Relaxed structures: Ti6Al2PN

In Ti6Al2PN, every Ti atom was replaced by Fe, Zr, Sn or Hf. Each began in the structure of Ti6Al2PN, and the atoms and the lattice relaxed within its symmetry.

Fe6Al2PN (C2/m), spin-polarized, unstable to distortion according to a learned potential, relaxed in PBEsol:
{"group": "C2/m", "cell": {"a": 10.368, "b": 2.742, "c": 8.039, "beta": 102.78}, "sites": [["Al", "4i", 0.2091, 0, 0.2604], ["Fe", "4i", 0.0699, 0, 0.7352], ["Fe", "4i", 0.1185, 0.5, 0.4753], ["Fe", "4i", 0.1581, 0.5, 0.9856], ["N", "2c", 0, 0, 0.5], ["P", "2a", 0, 0, 0]]}

Fe6Al2PN (C2/m), spin-polarized, unstable to distortion according to a learned potential, relaxed in HSE06 (doubtful):
{"group": "C2/m", "cell": {"a": 10.553, "b": 2.953, "c": 8.569, "beta": 105.0}, "sites": [["Al", "4i", 0.1912, 0, 0.2413], ["Fe", "4i", 0.0926, 0, 0.7331], ["Fe", "4i", 0.1335, 0.5, 0.4785], ["Fe", "4i", 0.1573, 0.5, 0.9768], ["N", "2c", 0, 0, 0.5], ["P", "2a", 0, 0, 0]]}

Zr6Al2PN (C2/m), relaxed in PBEsol:
{"group": "C2/m", "cell": {"a": 11.55, "b": 3.471, "c": 9.251, "beta": 91.15}, "sites": [["Al", "4i", 0.2452, 0.5, 0.26], ["N", "2c", 0, 0, 0.5], ["P", "2a", 0, 0, 0], ["Zr", "4i", 0.0481, 0, 0.2688], ["Zr", "4i", 0.1259, 0.5, 0.5436], ["Zr", "4i", 0.1452, 0.5, 0.943]]}

Zr6Al2PN (C2/m), relaxed in HSE06:
{"group": "C2/m", "cell": {"a": 11.656, "b": 3.487, "c": 9.28, "beta": 91.13}, "sites": [["Al", "4i", 0.2453, 0.5, 0.2592], ["N", "2c", 0, 0, 0.5], ["P", "2a", 0, 0, 0], ["Zr", "4i", 0.0481, 0, 0.2694], ["Zr", "4i", 0.1261, 0.5, 0.5435], ["Zr", "4i", 0.1436, 0.5, 0.9431]]}

Sn6Al2PN (C2/m), unstable to distortion according to a learned potential, relaxed in PBEsol:
{"group": "C2/m", "cell": {"a": 11.406, "b": 3.489, "c": 10.878, "beta": 94.46}, "sites": [["Al", "4i", 0.2493, 0.5, 0.7189], ["N", "2c", 0, 0, 0.5], ["P", "2a", 0, 0, 0], ["Sn", "4i", 0.0336, 0, 0.742], ["Sn", "4i", 0.132, 0.5, 0.4625], ["Sn", "4i", 0.1692, 0.5, 0.0752]]}

Sn6Al2PN (C2/m), unstable to distortion according to a learned potential, relaxed in HSE06:
{"group": "C2/m", "cell": {"a": 11.56, "b": 3.462, "c": 11.012, "beta": 95.23}, "sites": [["Al", "4i", 0.2473, 0, 0.2827], ["N", "2c", 0, 0, 0.5], ["P", "2a", 0, 0, 0], ["Sn", "4i", 0.033, 0, 0.7434], ["Sn", "4i", 0.13, 0.5, 0.4664], ["Sn", "4i", 0.1688, 0.5, 0.0739]]}

Hf6Al2PN (C2/m), relaxed in PBEsol:
{"group": "C2/m", "cell": {"a": 11.42, "b": 3.414, "c": 9.142, "beta": 91.62}, "sites": [["Al", "4i", 0.244, 0.5, 0.2591], ["Hf", "4i", 0.0451, 0, 0.2695], ["Hf", "4i", 0.1282, 0.5, 0.5425], ["Hf", "4i", 0.1458, 0.5, 0.9421], ["N", "2c", 0, 0, 0.5], ["P", "2a", 0, 0, 0]]}

Hf6Al2PN (C2/m), relaxed in HSE06:
{"group": "C2/m", "cell": {"a": 11.566, "b": 3.436, "c": 9.179, "beta": 91.56}, "sites": [["Al", "4i", 0.2436, 0.5, 0.2585], ["Hf", "4i", 0.0458, 0, 0.2699], ["Hf", "4i", 0.1283, 0.5, 0.5431], ["Hf", "4i", 0.1447, 0.5, 0.9422], ["N", "2c", 0, 0, 0.5], ["P", "2a", 0, 0, 0]]}

Hf6Al2PN (C2/m), held on the lattice of Ti6Al2PN, relaxed in r2SCAN:
{"group": "C2/m", "cell": {"a": 10.871, "b": 3.212, "c": 8.742, "beta": 91.21}, "sites": [["Al", "4i", 0.2438, 0.5, 0.2596], ["Hf", "4i", 0.0476, 0, 0.2663], ["Hf", "4i", 0.1317, 0.5, 0.5447], ["Hf", "4i", 0.1494, 0.5, 0.9408], ["N", "2c", 0, 0, 0.5], ["P", "2a", 0, 0, 0]]}

Hf6Al2PN (C2/m), held on the lattice of Ti6Al2PN, relaxed in PBEsol:
{"group": "C2/m", "cell": {"a": 10.78, "b": 3.188, "c": 8.704, "beta": 91.26}, "sites": [["Al", "4i", 0.2433, 0.5, 0.2599], ["Hf", "4i", 0.0468, 0, 0.2663], ["Hf", "4i", 0.1316, 0.5, 0.545], ["Hf", "4i", 0.1503, 0.5, 0.9407], ["N", "2c", 0, 0, 0.5], ["P", "2a", 0, 0, 0]]}

Hf6Al2PN (C2/m), held on the lattice of Ti6Al2PN, relaxed in HSE06:
{"group": "C2/m", "cell": {"a": 10.833, "b": 3.191, "c": 8.699, "beta": 91.36}, "sites": [["Al", "4i", 0.2437, 0.5, 0.2593], ["Hf", "4i", 0.0475, 0, 0.2662], ["Hf", "4i", 0.1316, 0.5, 0.5445], ["Hf", "4i", 0.1491, 0.5, 0.9402], ["N", "2c", 0, 0, 0.5], ["P", "2a", 0, 0, 0]]}
